Relaxed structures: UPS

One point defect at a time was put into UPS: S-on-P antisite; S vacancy; U vacancy. The perfect cell has 24 atoms. In each cell the atoms and the lattice relaxed.

A neutral S-on-P antisite in UPS (P4/nmm), 24-atom cell, spin-polarized, relaxed in PBEsol:
{"group": "I-4m2", "cell": {"a": 7.464, "c": 15.44}, "sites": [["P", "2b", 0, 0, 0.5], ["P", "4f", 0, 0.5, 0.5008], ["P", "8g", 0.2344, 0.2344, 0.5], ["S", "2a", 0, 0, 0], ["S", "8i", 0, 0.2493, 0.8214], ["S", "8i", 0, 0.2511, 0.3185], ["U", "8i", 0, 0.2491, 0.6423], ["U", "8i", 0, 0.2502, 0.1374]]}

A neutral S vacancy in UPS (P4/nmm), 24-atom cell, spin-polarized, relaxed in PBEsol:
{"group": "I4mm", "cell": {"a": 7.383, "c": 15.49}, "sites": [["P", "8d", 0, 0.2482, 0.0004], ["P", "8d", 0, 0.2599, 0.5006], ["S", "2a", 0, 0, 0.6795], ["S", "4b", 0, 0.5, 0.1802], ["S", "8c", 0.2468, 0.2468, 0.3189], ["U", "2a", 0, 0, 0.3671], ["U", "2a", 0, 0, 0.8573], ["U", "4b", 0, 0.5, 0.3571], ["U", "8c", 0.248, 0.248, 0.1405]]}

A neutral U vacancy in UPS (P4/nmm), 24-atom cell, spin-polarized, relaxed in PBEsol:
{"group": "I4mm", "cell": {"a": 7.357, "c": 15.409}, "sites": [["P", "8d", 0, 0.2339, 0.252], ["P", "8d", 0, 0.2394, 0.7496], ["S", "2a", 0, 0, 0.0717], ["S", "2a", 0, 0, 0.569], ["S", "4b", 0, 0.5, 0.0695], ["S", "8c", 0.2446, 0.2446, 0.4293], ["U", "2a", 0, 0, 0.8962], ["U", "4b", 0, 0.5, 0.3878], ["U", "8c", 0.2495, 0.2495, 0.6085]]}
